Relaxed structures: Ni3Sn

In Ni3Sn, one Ni atom in 24 was replaced by Be or Zr. All runs used one cell of 32 atoms, in which the atoms and the lattice relaxed.

Be substituting for Ni in Ni3Sn (Pm-3m), 1 in 24, relaxed in r2SCAN:
{"group": "P4/mmm", "cell": {"a": 7.401, "c": 7.308}, "sites": [["Be", "1a", 0, 0, 0], ["Ni", "1b", 0, 0, 0.5], ["Ni", "1c", 0.5, 0.5, 0], ["Ni", "1d", 0.5, 0.5, 0.5], ["Ni", "2e", 0, 0.5, 0.5], ["Ni", "2f", 0, 0.5, 0], ["Ni", "8s", 0, 0.2458, 0.2422], ["Ni", "8t", 0.2489, 0.5, 0.2526], ["Sn", "4j", 0.2548, 0.2548, 0], ["Sn", "4k", 0.2477, 0.2477, 0.5]]}

Be substituting for Ni in Ni3Sn (Pm-3m), 1 in 24, relaxed in PBEsol:
{"group": "P4/mmm", "cell": {"a": 7.377, "c": 7.289}, "sites": [["Be", "1a", 0, 0, 0], ["Ni", "1b", 0, 0, 0.5], ["Ni", "1c", 0.5, 0.5, 0], ["Ni", "1d", 0.5, 0.5, 0.5], ["Ni", "2e", 0, 0.5, 0.5], ["Ni", "2f", 0, 0.5, 0], ["Ni", "8s", 0, 0.2458, 0.2423], ["Ni", "8t", 0.2489, 0.5, 0.2525], ["Sn", "4j", 0.2547, 0.2547, 0], ["Sn", "4k", 0.2478, 0.2478, 0.5]]}

Be substituting for Ni in Ni3Sn (Pm-3m), 1 in 24, relaxed in HSE06:
{"group": "P4/mmm", "cell": {"a": 7.403, "c": 7.28}, "sites": [["Be", "1a", 0, 0, 0], ["Ni", "1b", 0, 0, 0.5], ["Ni", "1c", 0.5, 0.5, 0], ["Ni", "1d", 0.5, 0.5, 0.5], ["Ni", "2e", 0, 0.5, 0.5], ["Ni", "2f", 0, 0.5, 0], ["Ni", "8s", 0, 0.2448, 0.2398], ["Ni", "8t", 0.2488, 0.5, 0.2534], ["Sn", "4j", 0.2565, 0.2565, 0], ["Sn", "4k", 0.2471, 0.2471, 0.5]]}

Zr substituting for Ni in Ni3Sn (Pm-3m), 1 in 24, relaxed in r2SCAN:
{"group": "P4/mmm", "cell": {"a": 7.531, "c": 7.323}, "sites": [["Ni", "1b", 0, 0, 0.5], ["Ni", "1c", 0.5, 0.5, 0], ["Ni", "1d", 0.5, 0.5, 0.5], ["Ni", "2e", 0, 0.5, 0.5], ["Ni", "2f", 0, 0.5, 0], ["Ni", "8s", 0, 0.2597, 0.2455], ["Ni", "8t", 0.2496, 0.5, 0.2589], ["Sn", "4j", 0.2667, 0.2667, 0], ["Sn", "4k", 0.2459, 0.2459, 0.5], ["Zr", "1a", 0, 0, 0]]}

Zr substituting for Ni in Ni3Sn (Pm-3m), 1 in 24, relaxed in PBEsol:
{"group": "P4/mmm", "cell": {"a": 7.502, "c": 7.303}, "sites": [["Ni", "1b", 0, 0, 0.5], ["Ni", "1c", 0.5, 0.5, 0], ["Ni", "1d", 0.5, 0.5, 0.5], ["Ni", "2e", 0, 0.5, 0.5], ["Ni", "2f", 0, 0.5, 0], ["Ni", "8s", 0, 0.2592, 0.2458], ["Ni", "8t", 0.2496, 0.5, 0.2586], ["Sn", "4j", 0.2661, 0.2661, 0], ["Sn", "4k", 0.2461, 0.2461, 0.5], ["Zr", "1a", 0, 0, 0]]}

Zr substituting for Ni in Ni3Sn (Pm-3m), 1 in 24, relaxed in HSE06:
{"group": "P4/mmm", "cell": {"a": 7.539, "c": 7.284}, "sites": [["Ni", "1b", 0, 0, 0.5], ["Ni", "1c", 0.5, 0.5, 0], ["Ni", "1d", 0.5, 0.5, 0.5], ["Ni", "2e", 0, 0.5, 0.5], ["Ni", "2f", 0, 0.5, 0], ["Ni", "8s", 0, 0.2571, 0.243], ["Ni", "8t", 0.2491, 0.5, 0.2599], ["Sn", "4j", 0.2683, 0.2683, 0], ["Sn", "4k", 0.2451, 0.2451, 0.5], ["Zr", "1a", 0, 0, 0]]}
